Relaxed structures: In2NAs

Biaxial strain was applied to In2NAs in the (0001) plane. Positive strain is tensile. Indices refer to the conventional cell of the ordered crystal (R3m). The atoms and the rest of the lattice relaxed, so that the only stress is the imposed one.

In2NAs (R3m), -1% biaxial strain in the (0001) plane, relaxed in PBE (our DFT code):
{"group": "R3m", "cell": {"a": 3.886, "c": 20.14}, "sites": [["As", "3a", 0, 0, 0.9959], ["In", "3a", 0, 0, 0.3917], ["In", "3a", 0, 0, 0.8623], ["N", "3a", 0, 0, 0.5001]]}

In2NAs (R3m), -1% biaxial strain in the (0001) plane, relaxed in r2SCAN (our DFT code):
{"group": "R3m", "cell": {"a": 3.847, "c": 19.859}, "sites": [["As", "3a", 0, 0, 0.9959], ["In", "3a", 0, 0, 0.3913], ["In", "3a", 0, 0, 0.8626], ["N", "3a", 0, 0, 0.5002]]}

In2NAs (R3m), -2% biaxial strain in the (0001) plane, relaxed in PBE (our DFT code):
{"group": "R3m", "cell": {"a": 3.847, "c": 20.269}, "sites": [["As", "3a", 0, 0, 0.9954], ["In", "3a", 0, 0, 0.3922], ["In", "3a", 0, 0, 0.8625], ["N", "3a", 0, 0, 0.4999]]}

In2NAs (R3m), -2% biaxial strain in the (0001) plane, relaxed in r2SCAN (our DFT code):
{"group": "R3m", "cell": {"a": 3.808, "c": 19.992}, "sites": [["As", "3a", 0, 0, 0.9954], ["In", "3a", 0, 0, 0.3918], ["In", "3a", 0, 0, 0.8628], ["N", "3a", 0, 0, 0.5]]}

In2NAs (R3m), -3% biaxial strain in the (0001) plane, relaxed in PBE (our DFT code):
{"group": "R3m", "cell": {"a": 3.808, "c": 20.407}, "sites": [["As", "3a", 0, 0, 0.9948], ["In", "3a", 0, 0, 0.3927], ["In", "3a", 0, 0, 0.8627], ["N", "3a", 0, 0, 0.4997]]}

In2NAs (R3m), -3% biaxial strain in the (0001) plane, relaxed in r2SCAN (our DFT code):
{"group": "R3m", "cell": {"a": 3.77, "c": 20.12}, "sites": [["As", "3a", 0, 0, 0.0052], ["In", "3a", 0, 0, 0.1369], ["In", "3a", 0, 0, 0.6077], ["N", "3a", 0, 0, 0.5003]]}

In2NAs (R3m), -3% biaxial strain in the (0001) plane, relaxed in LDA (SIESTA):
{"group": "R3m", "cell": {"a": 3.739, "c": 20.08}, "sites": [["As", "3a", 0, 0, 0.9943], ["In", "3a", 0, 0, 0.3928], ["In", "3a", 0, 0, 0.8629], ["N", "3a", 0, 0, 0.5]]}

In2NAs (R3m), -3% biaxial strain in the (0001) plane, other dimensions held, relaxed in PBE (our DFT code):
{"group": "R3m", "cell": {"a": 3.808, "c": 20.015}, "sites": [["As", "3a", 0, 0, 0.9948], ["In", "3a", 0, 0, 0.3922], ["In", "3a", 0, 0, 0.8625], ["N", "3a", 0, 0, 0.5004]]}

In2NAs (R3m), -3% biaxial strain in the (0001) plane, other dimensions held, relaxed in r2SCAN (our DFT code):
{"group": "R3m", "cell": {"a": 3.77, "c": 19.728}, "sites": [["As", "3a", 0, 0, 0.0051], ["In", "3a", 0, 0, 0.1372], ["In", "3a", 0, 0, 0.6082], ["N", "3a", 0, 0, 0.4995]]}
